MoWRh4 (P-1)

MoWRh4 was derived from MoRh2 (Cmcm) by replacing 50% of the Mo by W in an ordered pattern.

We optimised the atoms and lattice with plane-wave r2SCAN in our DFT code, keeping the symmetry. We then ran the hybrid HSE06 (our DFT code) on the result. For comparison we relaxed it with PBEsol (our DFT code) and the machine-learned potential SevenNet-0.

Computing times, on virtual CPUs of a shared AMD EPYC server
Method | k-points | One run
r2SCAN (our DFT code) | 7×7×4 | 2.1 min on 2 CPUs
r2SCAN (VASP) | 7×7×4 | not given
PBEsol (our DFT code) | 7×7×4 | 3 min on 1 CPU
r2SCAN+SOC (our DFT code) | 7×7×4 | 5 min on 6 CPUs
HSE06 (our DFT code) | 7×7×4 | 5.5 min on 8 CPUs
SevenNet-0 | n/a | under 1 s on 1 CPU
One run is the wall time to compute the 12-atom cell from scratch, at fixed geometry with those k-points, plus any analysis of its bands, orbitals and charges, which differs between methods.

HSE06 tends to make a metal's bands too wide and its moments too large, so a GGA is often nearer to measurement. The density of states is a broadened average over interpolated bands, and can be 20% or more from the value at the Fermi level itself.

Property | Method and value
Formation energy (eV/atom) | r2SCAN gives −0.251, PBEsol gives −0.270, SevenNet-0 gives −0.318
Volume per atom (Å³) | r2SCAN gives 14.22, PBEsol gives 14.02, SevenNet-0 gives 14.67
Bulk modulus (GPa) | PBEsol gives 310
Density of states within 0.4 eV of E_F (states/eV per atom) | r2SCAN gives 0.72, HSE06 gives 0.54, PBEsol gives 0.74
Shear modulus (GPa) | PBEsol gives 160
Debye temperature from elasticity (K) | PBEsol gives 471

It has no band gap in r2SCAN, and the states at the Fermi level are mainly Rh d. It has none in HSE06 either.

At 0 K, PBEsol finds no imaginary vibration at the zone centre, though SevenNet-0 finds it unstable, with imaginary vibration at the zone centre (down to 29i cm⁻¹).

The crystal is triclinic (P-1). Its primitive cell in POSCAR format:
MoWRh4
1.0
-2.7502 0.0002 4.3697
-2.7499 0.0003 -4.3694
-1.3744 -7.0986 0.0002
Mo W Rh
2 2 8
Direct
0.9308 0.1809 0.7758
0.0692 0.8191 0.2242
0.4307 0.6807 0.7767
0.5693 0.3193 0.2233
0.0976 0.3475 0.1113
0.5969 0.847 0.1113
0.4031 0.153 0.8887
0.9024 0.6525 0.8887
0.7626 0.013 0.4487
0.2628 0.5124 0.4489
0.7372 0.4876 0.5511
0.2374 0.987 0.5513